Crystal record: MgTiCuIn (P4mm)

The starting structure is a calculated one from the Alexandria database (agm005192964).

Our DFT code relaxed the cell in r2SCAN, with our DFT code's soft PAW datasets, plane waves to 500 eV, Gaussian smearing of 0.1 eV. A copy was also relaxed with the hybrid HSE06 (our DFT code).

Computing times, on virtual CPUs of a shared AMD EPYC server
Method | k-points | One run
r2SCAN (our DFT code) | 12×12×5 | 38 s on 1 CPU
LAK (VASP) | 12×12×5 | not given
HSEsol (our DFT code) | 10×10×4 | 87 s on 2 CPUs
HSE06 (our DFT code) | 10×10×4 | 1.7 min on 2 CPUs
One run is the wall time to compute the 4-atom cell from scratch, at fixed geometry with those k-points, plus any analysis of its bands, orbitals and charges, which differs between methods.

The plasma energy is the unscreened one, from the bands' slopes on the Fermi surface, which was sampled on a fine grid of its own, and not on the k-mesh. It is not the plasmon's energy, which is shifted by transitions between bands. Among metals that have been measured, Drude fits to optical data mostly come within 10% of such values for simple and noble metals. They are up to about 40% lower for transition metals and their compounds, and lower still for strongly correlated ones. The mean over directions is a root mean square. The resistivity is only the part that phonons cause in a perfect, ordered crystal, by the Boltzmann equation with harmonic phonons and no thermal expansion. In tests, half of 74 compounds measured 1.1 to 2 times r2SCAN's value, or 1.2 to 2.1 times PBEsol's, in part from their defects. A quarter measured more, carbides often several times as much, and a few about a third less than was computed. The mean over directions is the inverse of the mean conductivity, and is near a polycrystal's value. HSE06 tends to make a metal's bands too wide and its moments too large, so a GGA is often nearer to measurement.

The crystal is tetragonal (P4mm). Its primitive cell in JSON:
{"lattice_angstrom": [[3.0442, 0.0, 0.0], [0.0, 3.0442, 0.0], [0.0, 0.0, 7.57]], "species": ["Mg", "Ti", "Cu", "In"], "fractional": [[0.0, 0.0, 0.9988], [0.0, 0.0, 0.4178], [0.5, 0.5, 0.2166], [0.5, 0.5, 0.6934]]}

Formation energy (eV/atom): r2SCAN gives −0.128, HSE06 gives −0.093
Volume per atom (Å³): r2SCAN gives 17.54, HSE06 gives 17.71
Resistivity from phonons at 300 K (mean over directions), in μΩ cm: r2SCAN gives 42.2
Drude plasma energy (mean over directions), in eV: r2SCAN gives 3.52

It has no band gap in r2SCAN, and the states at the Fermi level are mainly Ti d. It has none in HSEsol or HSE06 either.

At 0 K, r2SCAN finds no imaginary vibration in a supercell of 128 atoms.